TiIrO3 (R3c)

This crystal was modelled from TiRuO3 (R3c; itself made from BiFeO3 by substitution) by replacing Ru by Ir.

Method
Structure relaxed by PBE in the program Quantum ESPRESSO. Also run on that structure: LAK (VASP) and LDA (VASP). Relaxed separately: the machine-learned potential MACE-MPA-0.

Computing times, on virtual CPUs of a shared server
Method | k-points | One run
PBE (Quantum ESPRESSO) | 8×8×8 | 4.5 min on 8 CPUs
LDA (VASP) | 8×8×8 | not given
LAK (VASP) | 8×8×8 | not given
MACE-MPA-0 | n/a | under 1 s on 1 CPU
One run is the wall time to compute the 10-atom cell from scratch, at fixed geometry with those k-points, plus any analysis of its bands, orbitals and charges, which differs between methods.

A machine-learned potential finds that this structure, once disturbed, distorts and gains at least 60 meV per atom. The density of states is a broadened average over interpolated bands, and can be 20% or more from the value at the Fermi level itself. PBE often misses the gap of magnetic compounds like this one. The spins were started parallel, and another order may lie lower.

Structure
The crystal is trigonal (R3c). Its primitive cell in extended XYZ format, in Å:
10
Lattice="2.5016 1.4443 5.0535 -2.5016 1.4443 5.0535 0 -2.8885 5.0535" pbc="T T T"
O -1.631 0.092 6.809
O 0.895 1.366 6.809
O 0.736 -1.458 6.809
O -0.736 1.43 9.335
O 1.607 -0.078 9.335
O -0.871 -1.352 9.335
Ti 0 0 7.91
Ti 0 0 0.33
Ir 0 0 3.152
Ir 0 0 10.732

Stability
At 0 K, MACE-MPA-0 finds no imaginary vibration in a supercell of 80 atoms.

Properties
Property | Method and value
Formation energy (eV/atom) | PBE gives −1.615, MACE-MPA-0 gives −1.868
Spin moment per atom (μB) | PBE gives 0.20, LAK gives 0.20, LDA gives 0.00
Volume per atom (Å³) | PBE gives 10.95, MACE-MPA-0 gives 10.61
Bulk modulus (GPa) | MACE-MPA-0 gives 265
Density of states within 0.4 eV of E_F (states/eV per atom) | PBE gives 0.57, LAK gives 0.46, LDA gives 0.70

It has no band gap in PBE, and the states at the Fermi level are mainly Ti d and Ir d.